Relaxed structures: In2PSb

One point defect at a time was put into In2PSb: P vacancy (site 1 of 3); Sb vacancy (site 1 of 3); Sb vacancy (site 2 of 3). The perfect cell has 36 atoms. Its lattice was held, and the atoms relaxed.

In2PSb (P3m1), relaxed in PBEsol:
{"group": "P3m1", "cell": {"a": 4.369, "c": 21.635}, "sites": [["In", "1a", 0, 0, 0.1886], ["In", "1a", 0, 0, 0.4927], ["In", "1a", 0, 0, 0.8271], ["In", "1b", "1/3", "2/3", 0.008], ["In", "1b", "1/3", "2/3", 0.3408], ["In", "1b", "1/3", "2/3", 0.6452], ["P", "1a", 0, 0, 0.3062], ["P", "1a", 0, 0, 0.6117], ["P", "1b", "1/3", "2/3", 0.4592], ["Sb", "1a", 0, 0, 0.9568], ["Sb", "1b", "1/3", "2/3", 0.1372], ["Sb", "1b", "1/3", "2/3", 0.7764]]}

A neutral P vacancy (site 1 of 3) in In2PSb (P3m1), 36-atom cell, relaxed in PBEsol:
{"group": "P31m", "cell": {"a": 7.568, "c": 21.635}, "sites": [["In", "1a", 0, 0, 0.1803], ["In", "1a", 0, 0, 0.5106], ["In", "1a", 0, 0, 0.7468], ["In", "2b", "1/3", "2/3", 0.1653], ["In", "2b", "1/3", "2/3", 0.5149], ["In", "2b", "1/3", "2/3", 0.8203], ["In", "3c", 0, 0.3155, 0.9851], ["In", "3c", 0, 0.3368, 0.3569], ["In", "3c", 0, 0.3379, 0.6703], ["P", "1a", 0, 0, 0.3902], ["P", "2b", "1/3", "2/3", 0.3941], ["P", "2b", "1/3", "2/3", 0.7022], ["P", "3c", 0, 0.3297, 0.5498], ["Sb", "1a", 0, 0, 0.0498], ["Sb", "2b", "1/3", "2/3", 0.0334], ["Sb", "3c", 0, 0.2795, 0.8537], ["Sb", "3c", 0, 0.3437, 0.2235]]}

A neutral Sb vacancy (site 1 of 3) in In2PSb (P3m1), 36-atom cell, relaxed in PBEsol:
{"group": "P31m", "cell": {"a": 7.568, "c": 21.635}, "sites": [["In", "1a", 0, 0, 0.3571], ["In", "1a", 0, 0, 0.6584], ["In", "1a", 0, 0, 0.9427], ["In", "2b", "1/3", "2/3", 0.3525], ["In", "2b", "1/3", "2/3", 0.6655], ["In", "2b", "1/3", "2/3", 0.9998], ["In", "3c", 0, 0.6634, 0.5083], ["In", "3c", 0, 0.6733, 0.1685], ["In", "3c", 0, 0.7142, 0.8182], ["P", "1a", 0, 0, 0.5398], ["P", "2b", "1/3", "2/3", 0.5453], ["P", "3c", 0, 0.6641, 0.3888], ["P", "3c", 0, 0.6728, 0.6985], ["Sb", "1a", 0, 0, 0.2262], ["Sb", "2b", "1/3", "2/3", 0.2198], ["Sb", "2b", "1/3", "2/3", 0.8671], ["Sb", "3c", 0, 0.711, 0.0386]]}

A neutral Sb vacancy (site 2 of 3) in In2PSb (P3m1), 36-atom cell, relaxed in PBEsol:
{"group": "P31m", "cell": {"a": 7.568, "c": 21.635}, "sites": [["In", "1a", 0, 0, 0.1293], ["In", "1a", 0, 0, 0.5074], ["In", "1a", 0, 0, 0.8104], ["In", "2b", "1/3", "2/3", 0.1722], ["In", "2b", "1/3", "2/3", 0.5023], ["In", "2b", "1/3", "2/3", 0.8222], ["In", "3c", 0, 0.2708, 0.0086], ["In", "3c", 0, 0.3261, 0.347], ["In", "3c", 0, 0.3384, 0.6617], ["P", "1a", 0, 0, 0.3877], ["P", "1a", 0, 0, 0.6929], ["P", "2b", "1/3", "2/3", 0.3813], ["P", "2b", "1/3", "2/3", 0.7012], ["P", "3c", 0, 0.3365, 0.541], ["Sb", "2b", "1/3", "2/3", 0.0421], ["Sb", "3c", 0, 0.3021, 0.2133], ["Sb", "3c", 0, 0.3207, 0.8739]]}
